Relaxed structures: Sn2GeSe6

Sheets with different numbers of layers were taken from layered Sn2GeSe6, stacked as in the bulk. Each sheet stands free in vacuum, and its atoms and in-plane lattice relaxed.

Sn2GeSe6 (C2/m), relaxed in r2SCAN+D3(BJ) (VASP):
{"group": "C2/m", "cell": {"a": 13.933, "b": 3.754, "c": 8.978, "beta": 105.79}, "sites": [["Ge", "2a", 0, 0, 0], ["Se", "4i", 0.0325, 0.5, 0.8184], ["Se", "4i", 0.1369, 0, 0.5335], ["Se", "4i", 0.1875, 0, 0.1305], ["Sn", "4i", 0.1627, 0.5, 0.3322]]}
